Relaxed structures: BiFeO3

In BiFeO3, a fraction x of the Bi atoms was replaced by La. Every composition used one cell of 10 atoms with 2 of these sites, and the atoms and the lattice relaxed.

LaFeO3 (R-3c), spin-polarized, relaxed in PBE:
{"group": "R-3c", "cell": {"a": 5.535, "c": 13.301}, "sites": [["Fe", "6b", 0, 0, 0], ["La", "6a", 0, 0, 0.25], ["O", "18e", 0, 0.4439, 0.75]]}
